Relaxed structures: AlCu

In AlCu, every Cu atom was replaced by Co, Ni, Ag or Ir. Each began in the structure of AlCu, and the atoms and the lattice relaxed within its symmetry.

AlCu (Pm-3m), unstable to distortion according to a learned potential, relaxed in PBEsol (GPAW):
{"group": "Pm-3m", "cell": {"a": 2.961}, "sites": [["Al", "1a", 0, 0, 0], ["Cu", "1b", 0.5, 0.5, 0.5]]}

AlCu (Pm-3m), unstable to distortion according to a learned potential, relaxed in optB88-vdW (VASP):
{"group": "Pm-3m", "cell": {"a": 2.993}, "sites": [["Al", "1a", 0, 0, 0], ["Cu", "1b", 0.5, 0.5, 0.5]]}

AlCu (Pm-3m), unstable to distortion according to a learned potential, relaxed in SCAN (VASP):
{"group": "Pm-3m", "cell": {"a": 2.935}, "sites": [["Al", "1a", 0, 0, 0], ["Cu", "1b", 0.5, 0.5, 0.5]]}

AlAg (Pm-3m), unstable to distortion according to a learned potential, relaxed in PBEsol (GPAW):
{"group": "Pm-3m", "cell": {"a": 3.188}, "sites": [["Ag", "1b", 0.5, 0.5, 0.5], ["Al", "1a", 0, 0, 0]]}

AlAg (Pm-3m), unstable to distortion according to a learned potential, relaxed in optB88-vdW (VASP):
{"group": "Pm-3m", "cell": {"a": 3.238}, "sites": [["Ag", "1b", 0.5, 0.5, 0.5], ["Al", "1a", 0, 0, 0]]}

AlAg (Pm-3m), unstable to distortion according to a learned potential, relaxed in SCAN (VASP):
{"group": "Pm-3m", "cell": {"a": 3.168}, "sites": [["Ag", "1b", 0.5, 0.5, 0.5], ["Al", "1a", 0, 0, 0]]}

AlIr (Pm-3m), relaxed in optB88-vdW (VASP):
{"group": "Pm-3m", "cell": {"a": 3.018}, "sites": [["Al", "1a", 0, 0, 0], ["Ir", "1b", 0.5, 0.5, 0.5]]}

AlNi (Pm-3m), held on the lattice of AlCu, spin-polarized, relaxed in PBEsol (GPAW):
{"group": "Pm-3m", "cell": {"a": 2.961}, "sites": [["Al", "1a", 0, 0, 0], ["Ni", "1b", 0.5, 0.5, 0.5]]}

AlNi (Pm-3m), held on the lattice of AlCu, spin-polarized, relaxed in optB88-vdW (VASP):
{"group": "Pm-3m", "cell": {"a": 2.993}, "sites": [["Al", "1a", 0, 0, 0], ["Ni", "1b", 0.5, 0.5, 0.5]]}

AlNi (Pm-3m), held on the lattice of AlCu, spin-polarized, relaxed in SCAN (VASP):
{"group": "Pm-3m", "cell": {"a": 2.936}, "sites": [["Al", "1a", 0, 0, 0], ["Ni", "1b", 0.5, 0.5, 0.5]]}
